Relaxed structures: Ag4Zn5Al

Films of Ag4Zn5Al with (110) faces were cut to different thicknesses. Each has the bulk's composition, and bare surfaces. The in-plane lattice was held at the bulk's, and all atoms relaxed.

Ag4Zn5Al (P4/mmm), relaxed in r2SCAN:
{"group": "P4/mmm", "cell": {"a": 2.795, "c": 19.929}, "sites": [["Ag", "2g", 0, 0, 0.0994], ["Ag", "2g", 0, 0, 0.299], ["Al", "1b", 0, 0, 0.5], ["Zn", "1c", 0.5, 0.5, 0], ["Zn", "2h", 0.5, 0.5, 0.199], ["Zn", "2h", 0.5, 0.5, 0.401]]}

The (110) surface of Ag4Zn5Al (P4/mmm), 3.9 Å film, relaxed in r2SCAN (doubtful: the k-mesh, or the interpolation on it, may be too coarse):
20
Lattice="19.9318 0 0 0 3.9525 0 0 0 14.9679" pbc="T T F"
Ag 1.972 1.976 6.445
Ag 17.959 1.976 6.445
Ag 5.958 1.976 6.478
Al 9.966 1.976 6.451
Ag 13.973 1.976 6.478
Zn 0 0 6.574
Zn 3.957 0 6.581
Zn 8.002 0 6.571
Zn 11.93 0 6.571
Zn 15.975 0 6.581
Zn 0 1.976 8.394
Zn 3.957 1.976 8.387
Zn 8.002 1.976 8.397
Zn 11.93 1.976 8.397
Zn 15.975 1.976 8.387
Ag 1.972 0 8.522
Ag 5.958 0 8.49
Al 9.966 0 8.517
Ag 13.973 0 8.49
Ag 17.959 0 8.522

The (110) surface of Ag4Zn5Al (P4/mmm), 3.9 Å film, relaxed in PBEsol (doubtful: the k-mesh, or the interpolation on it, may be too coarse):
20
Lattice="19.6964 0 0 0 3.9364 0 0 0 14.9679" pbc="T T F"
Al 9.848 1.968 6.443
Ag 1.952 1.968 6.466
Ag 5.871 1.968 6.487
Ag 13.825 1.968 6.487
Ag 17.745 1.968 6.466
Zn 0 0 6.566
Zn 3.908 0 6.564
Zn 7.877 0 6.564
Zn 11.819 0 6.564
Zn 15.788 0 6.564
Zn 0 1.968 8.402
Zn 3.908 1.968 8.404
Zn 7.877 1.968 8.404
Zn 11.819 1.968 8.404
Zn 15.788 1.968 8.404
Ag 1.952 0 8.502
Ag 5.871 0 8.481
Al 9.848 0 8.525
Ag 13.825 0 8.481
Ag 17.745 0 8.502

The (110) surface of Ag4Zn5Al (P4/mmm), 5.9 Å film, relaxed in r2SCAN (doubtful: the k-mesh, or the interpolation on it, may be too coarse):
30
Lattice="19.9318 0 0 0 3.9525 0 0 0 16.9358" pbc="T T F"
Ag 1.951 1.976 6.402
Ag 17.981 1.976 6.402
Zn 0 0 6.463
Ag 5.867 1.976 6.462
Al 9.966 1.976 6.487
Ag 14.065 1.976 6.462
Zn 3.927 0 6.565
Zn 7.959 0 6.559
Zn 11.973 0 6.559
Zn 16.005 0 6.565
Ag 1.928 0 8.468
Ag 5.983 0 8.468
Al 9.966 0 8.468
Ag 13.949 0 8.468
Ag 18.004 0 8.468
Zn 0 1.976 8.468
Zn 3.924 1.976 8.468
Zn 7.98 1.976 8.468
Zn 11.952 1.976 8.468
Zn 16.008 1.976 8.468
Zn 3.927 0 10.371
Zn 7.959 0 10.377
Zn 11.973 0 10.377
Zn 16.005 0 10.371
Al 9.966 1.976 10.449
Zn 0 0 10.473
Ag 1.951 1.976 10.534
Ag 5.867 1.976 10.474
Ag 14.065 1.976 10.474
Ag 17.981 1.976 10.534

The (110) surface of Ag4Zn5Al (P4/mmm), 5.9 Å film, relaxed in PBEsol (doubtful: the k-mesh, or the interpolation on it, may be too coarse):
30
Lattice="19.6964 0 0 0 3.9364 0 0 0 16.9358" pbc="T T F"
Ag 1.925 1.968 6.433
Ag 17.771 1.968 6.433
Zn 0 0 6.466
Zn 3.87 0 6.542
Zn 15.827 0 6.542
Ag 5.785 1.968 6.484
Al 9.848 1.968 6.483
Ag 13.912 1.968 6.484
Zn 7.83 0 6.562
Zn 11.866 0 6.562
Ag 1.907 0 8.468
Ag 5.873 0 8.468
Al 9.848 0 8.468
Ag 13.824 0 8.468
Ag 17.79 0 8.468
Zn 0 1.968 8.468
Zn 3.863 1.968 8.468
Zn 7.852 1.968 8.468
Zn 11.845 1.968 8.468
Zn 15.833 1.968 8.468
Zn 3.87 0 10.394
Zn 7.83 0 10.374
Zn 11.866 0 10.374
Zn 15.827 0 10.394
Zn 0 0 10.47
Ag 1.925 1.968 10.503
Ag 5.785 1.968 10.452
Al 9.848 1.968 10.453
Ag 13.912 1.968 10.452
Ag 17.771 1.968 10.503
